Relaxed structures: ZnB4Sn

Hydrostatic pressure was applied to ZnB4Sn. The atoms and the lattice relaxed at each pressure.

ZnB4Sn (Pmmm), unstable to distortion according to a learned potential, relaxed in optB88-vdW (VASP):
{"group": "Pmmm", "cell": {"a": 3.114, "b": 3.93, "c": 5.386}, "sites": [["B", "2r", 0, 0.5, 0.3382], ["B", "2t", 0.5, 0.5, 0.1734], ["Sn", "1a", 0, 0, 0], ["Zn", "1d", 0.5, 0, 0.5]]}

ZnB4Sn (Pmmm), unstable to distortion according to a learned potential, relaxed in r2SCAN (VASP):
{"group": "Pmmm", "cell": {"a": 3.103, "b": 3.833, "c": 5.368}, "sites": [["B", "2r", 0, 0.5, 0.338], ["B", "2t", 0.5, 0.5, 0.1725], ["Sn", "1a", 0, 0, 0], ["Zn", "1d", 0.5, 0, 0.5]]}

ZnB4Sn (Pmmm), unstable to distortion according to a learned potential, relaxed in rev-vdW-DF2 (CP2K):
{"group": "Pmmm", "cell": {"a": 3.122, "b": 3.951, "c": 5.398}, "sites": [["B", "2r", 0, 0.5, 0.3383], ["B", "2t", 0.5, 0.5, 0.1757], ["Sn", "1a", 0, 0, 0], ["Zn", "1d", 0.5, 0, 0.5]]}

ZnB4Sn (Pmmm), at 4 GPa, relaxed in PBEsol (GPAW):
{"group": "Pmmm", "cell": {"a": 3.074, "b": 3.701, "c": 5.335}, "sites": [["B", "2r", 0, 0.5, 0.3386], ["B", "2t", 0.5, 0.5, 0.1729], ["Sn", "1a", 0, 0, 0], ["Zn", "1d", 0.5, 0, 0.5]]}

ZnB4Sn (Pmmm), at 4 GPa, relaxed in optB88-vdW (VASP):
{"group": "Pmmm", "cell": {"a": 3.092, "b": 3.864, "c": 5.346}, "sites": [["B", "2r", 0, 0.5, 0.3382], ["B", "2t", 0.5, 0.5, 0.1731], ["Sn", "1a", 0, 0, 0], ["Zn", "1d", 0.5, 0, 0.5]]}

ZnB4Sn (Pmmm), at 4 GPa, relaxed in r2SCAN (VASP):
{"group": "Pmmm", "cell": {"a": 3.083, "b": 3.77, "c": 5.337}, "sites": [["B", "2r", 0, 0.5, 0.3381], ["B", "2t", 0.5, 0.5, 0.1728], ["Sn", "1a", 0, 0, 0], ["Zn", "1d", 0.5, 0, 0.5]]}

ZnB4Sn (Pmmm), at 4 GPa, relaxed in rev-vdW-DF2 (CP2K):
{"group": "Pmmm", "cell": {"a": 3.098, "b": 3.883, "c": 5.356}, "sites": [["B", "2r", 0, 0.5, 0.3385], ["B", "2t", 0.5, 0.5, 0.1748], ["Sn", "1a", 0, 0, 0], ["Zn", "1d", 0.5, 0, 0.5]]}

ZnB4Sn (Pmmm), at 8 GPa, relaxed in PBEsol (GPAW):
{"group": "Pmmm", "cell": {"a": 3.056, "b": 3.653, "c": 5.305}, "sites": [["B", "2r", 0, 0.5, 0.3387], ["B", "2t", 0.5, 0.5, 0.1728], ["Sn", "1a", 0, 0, 0], ["Zn", "1d", 0.5, 0, 0.5]]}

ZnB4Sn (Pmmm), at 8 GPa, relaxed in optB88-vdW (VASP):
{"group": "Pmmm", "cell": {"a": 3.072, "b": 3.808, "c": 5.312}, "sites": [["B", "2r", 0, 0.5, 0.3383], ["B", "2t", 0.5, 0.5, 0.173], ["Sn", "1a", 0, 0, 0], ["Zn", "1d", 0.5, 0, 0.5]]}

ZnB4Sn (Pmmm), at 8 GPa, relaxed in r2SCAN (VASP):
{"group": "Pmmm", "cell": {"a": 3.064, "b": 3.702, "c": 5.317}, "sites": [["B", "2r", 0, 0.5, 0.3386], ["B", "2t", 0.5, 0.5, 0.1726], ["Sn", "1a", 0, 0, 0], ["Zn", "1d", 0.5, 0, 0.5]]}

ZnB4Sn (Pmmm), at 8 GPa, relaxed in rev-vdW-DF2 (CP2K):
{"group": "Pmmm", "cell": {"a": 3.077, "b": 3.824, "c": 5.322}, "sites": [["B", "2r", 0, 0.5, 0.3387], ["B", "2t", 0.5, 0.5, 0.1741], ["Sn", "1a", 0, 0, 0], ["Zn", "1d", 0.5, 0, 0.5]]}

ZnB4Sn (Pmmm), at 16 GPa, relaxed in PBEsol (GPAW):
{"group": "Pmmm", "cell": {"a": 3.026, "b": 3.581, "c": 5.248}, "sites": [["B", "2r", 0, 0.5, 0.3387], ["B", "2t", 0.5, 0.5, 0.173], ["Sn", "1a", 0, 0, 0], ["Zn", "1d", 0.5, 0, 0.5]]}

ZnB4Sn (Pmmm), at 16 GPa, relaxed in optB88-vdW (VASP):
{"group": "Pmmm", "cell": {"a": 3.037, "b": 3.706, "c": 5.261}, "sites": [["B", "2r", 0, 0.5, 0.3385], ["B", "2t", 0.5, 0.5, 0.1732], ["Sn", "1a", 0, 0, 0], ["Zn", "1d", 0.5, 0, 0.5]]}

ZnB4Sn (Pmmm), at 16 GPa, relaxed in r2SCAN (VASP):
{"group": "Pmmm", "cell": {"a": 3.032, "b": 3.629, "c": 5.256}, "sites": [["B", "2r", 0, 0.5, 0.3386], ["B", "2t", 0.5, 0.5, 0.1727], ["Sn", "1a", 0, 0, 0], ["Zn", "1d", 0.5, 0, 0.5]]}

ZnB4Sn (Pmmm), at 16 GPa, relaxed in rev-vdW-DF2 (CP2K):
{"group": "Pmmm", "cell": {"a": 3.042, "b": 3.721, "c": 5.267}, "sites": [["B", "2r", 0, 0.5, 0.3388], ["B", "2t", 0.5, 0.5, 0.1743], ["Sn", "1a", 0, 0, 0], ["Zn", "1d", 0.5, 0, 0.5]]}
